Crystal record: Cu2HgSnSSe3 (Aem2)

This crystal was modelled from Cu2HgSnSSe3 (Cm) by rearranging the Sn and Hg atoms into a pattern of space group Aem2.

How was it computed?
The geometry is from r2SCAN (VASP, 500 eV cutoff) under symmetry constraints. Values from PBEsol (VASP) and the machine-learned potential PET-OMat-S follow a separate relaxation.

Computing times, on virtual CPUs of a shared AMD EPYC server
Method | k-points | One run
r2SCAN (VASP) | 5×5×4 | 6.7 min on 16 CPUs
PBEsol (VASP) | 5×5×4 | 3.1 min on 12 CPUs
HSE06 (VASP) | 6×6×4 | 2.4 h on 16 CPUs
PET-OMat-S | n/a | under 1 s on 1 CPU
One run is the wall time to compute the 16-atom cell from scratch, at fixed geometry with those k-points, plus any analysis of its bands, orbitals and charges, which differs between methods. HSE06 (VASP) takes its exact exchange from every second k-point along each axis.

The formation energy's elemental references include the S8 molecule. Optical values are for the mean permittivity over polarisations, from direct transitions, broadened by 0.1 eV or more, and lack excitons, local fields and phonons. They have a k-mesh of their own (8×8×6), which can leave them a few per cent off. In tests on known crystals, the index and extinction at 193 nm were typically 0.1 off, and at times 0.6.

Where are the atoms?
data_Cu2HgSnSSe3
_symmetry_space_group_name_H-M 'Aem2'
_symmetry_Int_Tables_number 39
_cell_length_a 8.168
_cell_length_b 8.24
_cell_length_c 11.417
_cell_angle_alpha 90
_cell_angle_beta 90
_cell_angle_gamma 90
loop_
_atom_site_label
_atom_site_fract_x
_atom_site_fract_y
_atom_site_fract_z
S1 0.7457 0.25 0.1466
Cu1 0.7488 0.0138 0.2484
Se1 0.2543 0.25 0.1517
Se2 0 0 0.3553
Se3 0.5 0 0.3719
Sn1 0.506 0.25 0.0186
Hg1 0.0017 0.25 0.4957

What is known of its stability?
At 0 K, PET-OMat-S finds no imaginary vibration at the zone centre. In r2SCAN another ordering, of space group Cm, lies 32 meV/atom lower.

What does the calculation predict?
Property | Method and value
Formation energy (eV/atom) | r2SCAN gives −0.314, PBEsol gives −0.248, PET-OMat-S gives −0.251
Volume per atom (Å³) | r2SCAN gives 24.01, PBEsol gives 23.48, PET-OMat-S gives 24.75
Reflectance at 589 nm (%) | r2SCAN gives 26.9, PBEsol gives 29.5
Refractive index at 589 nm | r2SCAN gives 2.66, PBEsol gives 2.87
Extinction coefficient at 193 nm | r2SCAN gives 1.57, PBEsol gives 1.92

It has no band gap in r2SCAN, and the states at the Fermi level are mainly Cu d and Se p. It has none in HSE06 either.